Crystal record: SbAsOS2 (Cmc21)

SbAsOS2 was derived from Bi2OS2 (Cmc21) by replacing Bi by As, then replacing 50% of the As by Sb in an ordered pattern.

Method
Our DFT code relaxed the cell in rVV10, with our DFT code's soft PAW datasets, plane waves to 420 eV, Gaussian smearing of 0.02 eV. A copy was also relaxed with the hybrid HSE06+D3(BJ) (our DFT code) and the machine-learned potential MACE-MPA-0+D3(BJ).

Computing times, on virtual CPUs of a shared Intel Xeon server
Method | k-points | One run
rVV10 (our DFT code) | 7×3×7 | 92 s on 1 CPU
r2SCAN+D3(BJ) (our DFT code) | 7×3×7 | 84 s on 1 CPU
DSH (VASP) | 4×2×4 | not given
HSE06+D3(BJ) (our DFT code) | 4×2×4 | 3.2 min on 1 CPU
HSE06+D3(BJ) (VASP) | 4×2×4 | not given
MACE-MPA-0+D3(BJ) | n/a | under 1 s on 1 CPU
One run is the wall time to compute the 10-atom cell from scratch, at fixed geometry with those k-points, plus any analysis of its bands, orbitals and charges, which differs between methods. One run of DSH (VASP) leaves out the run for its permittivity. Semilocal runs correct the energies, forces and stresses of HSE06+D3(BJ) (our DFT code) for a coarse k-mesh, and a single run's time leaves them out.

A machine-learned potential finds that this structure, once disturbed, distorts and gains at least 26 meV per atom. Spin-orbit coupling is left out of the properties listed below, though the crystal holds Sb. The formation energy's elemental references include the S8 molecule. HSE06+D3(BJ) (our DFT code): In tests on layered crystals, this functional made a layer's own lattice about 1% too small, and put the layers about 3% too close. The HSE06+D3(BJ) k-mesh is coarse, which can put its gap about 0.05 eV off. The geometry comes from the rVV10 functional, which tends to make lattice constants too large, by up to about 3%.

Structure
The crystal is orthorhombic (Cmc21). Its primitive cell in POSCAR format:
SbAsOS2
1.0
3.7624 0 0
0 0 8.3467
1.8812 -6.9916 0
O S As Sb
2 4 2 2
Direct
0.0826 0.2385 0.8349
0.9174 0.7385 0.1651
0.2891 0.0089 0.4218
0.7109 0.5089 0.5782
0.4265 0.3855 0.1471
0.5735 0.8855 0.8529
0.0389 0.438 0.9221
0.9611 0.938 0.0779
0.3138 0.6437 0.3724
0.6862 0.1437 0.6276

Properties
Property | rVV10 | HSE06+D3(BJ) | MACE-MPA-0+D3(BJ)
Band gap (eV) | 0.98 | 1.63 | n/a
Formation energy (eV/atom) | −0.586 | −0.477 | −0.608
Volume per atom (Å³) | 21.96 | 20.01 | 20.08
Harmonic-mean electron mass (m_e) | 0.329 | 0.414 | n/a

In rVV10 the gap is indirect; the valence edge is mainly S p and Sb s; the conduction edge is mainly As p and Sb p. BEEF-vdW in the program VASP disagrees on the volume per atom, giving 23.61 Å³.

Stability
At 0 K, rVV10 finds it unstable against strain.